Relaxed structures: YbCrMnBi2

Biaxial strain was applied to YbCrMnBi2 in the (0001) plane. Positive strain is tensile. The atoms and the rest of the lattice relaxed, so that the only stress is the imposed one.

YbCrMnBi2 (P3m1), +1% biaxial strain in the (0001) plane, spin-polarized, relaxed in PBE (VASP):
{"group": "P3m1", "cell": {"a": 4.477, "c": 7.773}, "sites": [["Bi", "1a", 0, 0, 0.2465], ["Bi", "1b", "1/3", "2/3", 0.7544], ["Cr", "1a", 0, 0, 0.6044], ["Mn", "1b", "1/3", "2/3", 0.3963], ["Yb", "1c", "2/3", "1/3", 0.9984]]}

YbCrMnBi2 (P3m1), +2% biaxial strain in the (0001) plane, spin-polarized, relaxed in PBE (VASP):
{"group": "P3m1", "cell": {"a": 4.522, "c": 7.696}, "sites": [["Bi", "1a", 0, 0, 0.2461], ["Bi", "1b", "1/3", "2/3", 0.7547], ["Cr", "1a", 0, 0, 0.6081], ["Mn", "1b", "1/3", "2/3", 0.3928], ["Yb", "1c", "2/3", "1/3", 0.9984]]}

YbCrMnBi2 (P3m1), +3% biaxial strain in the (0001) plane, spin-polarized, relaxed in PBE (VASP):
{"group": "P3m1", "cell": {"a": 4.566, "c": 7.62}, "sites": [["Bi", "1a", 0, 0, 0.2456], ["Bi", "1b", "1/3", "2/3", 0.755], ["Cr", "1a", 0, 0, 0.6118], ["Mn", "1b", "1/3", "2/3", 0.3892], ["Yb", "1c", "2/3", "1/3", 0.9984]]}

YbCrMnBi2 (P3m1), +3% biaxial strain in the (0001) plane, other dimensions held, spin-polarized, relaxed in PBE (VASP):
{"group": "P3m1", "cell": {"a": 4.566, "c": 7.851}, "sites": [["Bi", "1a", 0, 0, 0.2488], ["Bi", "1b", "1/3", "2/3", 0.7521], ["Cr", "1a", 0, 0, 0.6073], ["Mn", "1b", "1/3", "2/3", 0.3939], ["Yb", "1c", "2/3", "1/3", 0.9979]]}
